Relaxed structures: FeCo3

One point defect at a time was put into FeCo3: Fe vacancy; Co-on-Fe antisite; Co vacancy (next to 8 Co and 4 Fe). The perfect cell has 32 atoms. Its lattice was held, and the atoms relaxed.

A neutral Fe vacancy in FeCo3 (P4/mmm), 32-atom cell, spin-polarized, relaxed in PBEsol:
{"group": "I4/mmm", "cell": {"a": 6.955, "c": 14.049}, "sites": [["Co", "4d", 0, 0.5, 0.25], ["Co", "4e", 0, 0, 0.2525], ["Co", "8f", 0.25, 0.25, 0.25], ["Co", "16n", 0, 0.2473, 0.1298], ["Co", "16n", 0, 0.2515, 0.3747], ["Fe", "2b", 0, 0, 0.5], ["Fe", "4c", 0, 0.5, 0], ["Fe", "8h", 0.2325, 0.2325, 0]]}

A neutral Co-on-Fe antisite in FeCo3 (P4/mmm), 32-atom cell, spin-polarized, relaxed in PBEsol:
{"group": "I4/mmm", "cell": {"a": 6.955, "c": 14.049}, "sites": [["Co", "2a", 0, 0, 0], ["Co", "4d", 0, 0.5, 0.25], ["Co", "4e", 0, 0, 0.2511], ["Co", "8f", 0.25, 0.25, 0.25], ["Co", "16n", 0, 0.2483, 0.128], ["Co", "16n", 0, 0.2506, 0.3722], ["Fe", "2b", 0, 0, 0.5], ["Fe", "4c", 0, 0.5, 0], ["Fe", "8h", 0.2474, 0.2474, 0]]}
